Relaxed structures: HfSn3S4Se4

Sheets with different numbers of (100) layers were taken from layered HfSn3S4Se4, stacked as in the bulk. Indices refer to the conventional cell of the ordered crystal (Cm). Each sheet stands free in vacuum, and its atoms and in-plane lattice relaxed.

HfSn3S4Se4 (Cm), relaxed in HSE06+D3 (VASP):
{"group": "Cm", "cell": {"a": 12.528, "b": 7.454, "c": 6.458, "beta": 90.04}, "sites": [["Hf", "2a", 0.0213, 0, 0.9955], ["S", "2a", 0.1176, 0, 0.6585], ["S", "2a", 0.3856, 0, 0.3308], ["S", "4b", 0.1167, 0.2526, 0.1705], ["Se", "2a", 0.1235, 0.5, 0.6677], ["Se", "2a", 0.3771, 0.5, 0.3221], ["Se", "4b", 0.3764, 0.2581, 0.8406], ["Sn", "2a", 0.4969, 0, 0.0032], ["Sn", "4b", 0.4959, 0.251, 0.5]]}

HfSn3S4Se4 (Cm), relaxed in rVV10 (our DFT code):
{"group": "Cm", "cell": {"a": 12.024, "b": 7.647, "c": 6.626, "beta": 90.2}, "sites": [["Hf", "2a", 0.0295, 0, 0.9948], ["S", "2a", 0.1261, 0, 0.6625], ["S", "2a", 0.3759, 0, 0.3293], ["S", "4b", 0.1243, 0.2505, 0.1695], ["Se", "2a", 0.1322, 0.5, 0.6662], ["Se", "2a", 0.3698, 0.5, 0.3161], ["Se", "4b", 0.3683, 0.2629, 0.8438], ["Sn", "2a", 0.4947, 0, 0.0027], ["Sn", "4b", 0.4934, 0.2512, 0.5009]]}

HfSn3S4Se4 (Cm), relaxed in r2SCAN+D3(BJ) (our DFT code):
{"group": "Cm", "cell": {"a": 12.245, "b": 7.48, "c": 6.481, "beta": 90.07}, "sites": [["Hf", "2a", 0.0224, 0, 0.9953], ["S", "2a", 0.1208, 0, 0.6589], ["S", "2a", 0.3817, 0, 0.3302], ["S", "4b", 0.12, 0.2521, 0.1705], ["Se", "2a", 0.1272, 0.5, 0.6675], ["Se", "2a", 0.3738, 0.5, 0.3217], ["Se", "4b", 0.373, 0.2579, 0.8409], ["Sn", "2a", 0.497, 0, 0.0035], ["Sn", "4b", 0.4955, 0.2509, 0.5002]]}

A sheet of HfSn3S4Se4 (Cm), 1 layer, relaxed in HSE06+D3 (VASP):
12
Lattice="6.4573 0 0 0 7.4574 0 0 0 16.1729" pbc="T T F"
Se 2.082 0 6.541
Se 5.424 1.801 6.53
Se 5.424 5.656 6.53
S 2.14 3.729 6.652
Sn 3.23 1.857 8.036
Sn 0.016 3.729 8.038
Sn 3.23 5.6 8.036
Hf 6.434 0 8.352
S 1.099 1.887 9.545
S 1.099 5.57 9.545
S 4.253 0 9.56
Se 4.315 3.729 9.638

A sheet of HfSn3S4Se4 (Cm), 1 layer, relaxed in rVV10 (our DFT code):
12
Lattice="6.5946 0 0 0 7.6151 0 0 0 16.1729" pbc="T T F"
Se 2.091 0 6.514
Se 5.561 1.801 6.495
Se 5.561 5.814 6.495
S 2.183 3.808 6.591
Sn 3.303 1.895 8.013
Sn 0.011 3.808 8.006
Sn 3.303 5.72 8.013
Hf 6.568 0 8.441
S 4.361 0 9.606
S 1.114 1.921 9.578
S 1.114 5.694 9.578
Se 4.397 3.808 9.672

A sheet of HfSn3S4Se4 (Cm), 1 layer, relaxed in r2SCAN+D3(BJ) (our DFT code):
12
Lattice="6.4762 0 0 0 7.4839 0 0 0 16.1729" pbc="T T F"
Se 2.089 0 6.533
Se 5.44 1.809 6.525
Se 5.44 5.675 6.525
S 2.145 3.742 6.64
Sn 3.239 1.865 8.035
Sn 0.015 3.742 8.038
Sn 3.239 5.619 8.035
Hf 6.453 0 8.356
S 4.268 0 9.565
S 1.101 1.891 9.551
Se 4.327 3.742 9.65
S 1.101 5.593 9.551

A sheet of HfSn3S4Se4 (Cm), 2 layers, relaxed in HSE06+D3 (VASP):
24
Lattice="6.4557 0 0 0 7.4547 0 0 0 22.1863" pbc="T T F"
Se 2.07 0 6.4
Se 5.414 1.801 6.39
Se 5.414 5.654 6.39
S 2.127 3.727 6.512
Sn 3.219 1.855 7.894
Sn 0.006 3.727 7.899
Sn 3.219 5.599 7.894
Hf 6.418 0 8.21
S 4.239 0 9.417
S 1.089 1.884 9.404
S 1.089 5.57 9.404
Se 4.302 3.727 9.493
Se 5.413 1.924 12.688
Se 2.072 3.727 12.697
Se 5.413 5.531 12.688
S 2.13 0 12.805
Sn 0.01 0 14.196
Sn 3.218 1.87 14.19
Sn 3.218 5.584 14.19
Hf 6.422 3.727 14.503
S 1.089 1.841 15.7
S 4.243 3.727 15.713
S 1.089 5.613 15.7
Se 4.304 0 15.792

A sheet of HfSn3S4Se4 (Cm), 2 layers, relaxed in rVV10 (our DFT code):
24
Lattice="6.6095 0 0 0 7.6322 0 0 0 22.1863" pbc="T T F"
Se 2.087 0 6.506
Se 5.573 1.807 6.489
Se 5.573 5.825 6.489
S 2.173 3.816 6.588
Sn 3.305 1.897 8.002
Sn 0.004 3.816 8.006
Sn 3.305 5.736 8.002
Hf 6.57 0 8.426
S 4.364 0 9.595
S 1.111 1.915 9.572
S 1.111 5.717 9.572
Se 4.394 3.816 9.668
Se 5.564 2.007 12.52
Se 2.081 3.816 12.537
Se 5.564 5.626 12.52
S 2.173 0 12.606
Sn 0.004 0 14.034
Sn 3.295 1.915 14.028
Sn 3.295 5.718 14.028
Hf 6.566 3.816 14.468
S 1.102 1.894 15.599
S 4.362 3.816 15.624
S 1.102 5.738 15.599
Se 4.39 0 15.689

A sheet of HfSn3S4Se4 (Cm), 2 layers, relaxed in r2SCAN+D3(BJ) (our DFT code):
24
Lattice="6.4776 0 0 0 7.4843 0 0 0 22.1863" pbc="T T F"
Se 2.075 0 6.474
Se 5.434 1.808 6.465
Se 5.434 5.676 6.465
S 2.13 3.742 6.58
Sn 3.229 1.863 7.971
Sn 0.004 3.742 7.98
Sn 3.229 5.621 7.971
Hf 6.438 0 8.299
S 4.254 0 9.505
S 1.091 1.888 9.492
S 1.091 5.597 9.492
Se 4.313 3.742 9.584
Se 5.436 1.929 12.601
Se 2.08 3.742 12.61
Se 5.436 5.555 12.601
S 2.136 0 12.708
Sn 0.012 0 14.117
Sn 3.23 1.876 14.105
Sn 3.23 5.608 14.105
Hf 6.444 3.742 14.43
S 1.093 1.852 15.626
S 4.262 3.742 15.636
S 1.093 5.632 15.626
Se 4.317 0 15.721
